Ti3Al3Si2C4 (P3m1)

The starting structure is that of Ti3C2Si (P6_3/mmc), with 1/2 of the Ti replaced by Al in one ordered arrangement.

Method
The geometry is from PBEsol (GPAW, 550 eV cutoff) under symmetry constraints. Values from the machine-learned potential SevenNet-l3i5 follow a separate relaxation.

Computing times, on virtual CPUs of a shared server
Method | k-points | One run
PBEsol (GPAW) | 12×12×2 | 99 s on 4 CPUs
revTPSS (VASP) | 12×12×2 | not given
SevenNet-l3i5 | n/a | under 1 s on 1 CPU
One run is the wall time to compute the 12-atom cell from scratch, at fixed geometry with those k-points, plus any analysis of its bands, orbitals and charges, which differs between methods.

The density of states is a broadened average over interpolated bands, and can be 20% or more from the value at the Fermi level itself. The formation energy's elemental references include diamond-cubic C.

Properties
Property | PBEsol | SevenNet-l3i5
Formation energy (eV/atom) | −0.348 | −0.349
Volume per atom (Å³) | 11.81 | 11.81
Density of states within 0.4 eV of E_F (states/eV per atom) | 0.23 | n/a

It has no band gap in PBEsol.

Stability
At 0 K, SevenNet-l3i5 finds almost no stiffness against one strain.

Structure
data_Ti3Al3Si2C4
_symmetry_space_group_name_H-M 'P3m1'
_symmetry_Int_Tables_number 156
_cell_length_a 3.045
_cell_length_b 3.045
_cell_length_c 17.642
_cell_angle_alpha 90
_cell_angle_beta 90
_cell_angle_gamma 120
loop_
_atom_site_label
_atom_site_fract_x
_atom_site_fract_y
_atom_site_fract_z
C1 0.3333 0.6667 0.5712
C2 0.6667 0.3333 0.0719
C3 0.3333 0.6667 0.9288
C4 0.6667 0.3333 0.4265
Al1 0.3333 0.6667 0.3698
Al2 0.6667 0.3333 0.8732
Al3 0 0 0.9967
Si1 0 0 0.2484
Si2 0 0 0.7505
Ti1 0.6667 0.3333 0.6347
Ti2 0.3333 0.6667 0.1303
Ti3 0 0 0.4981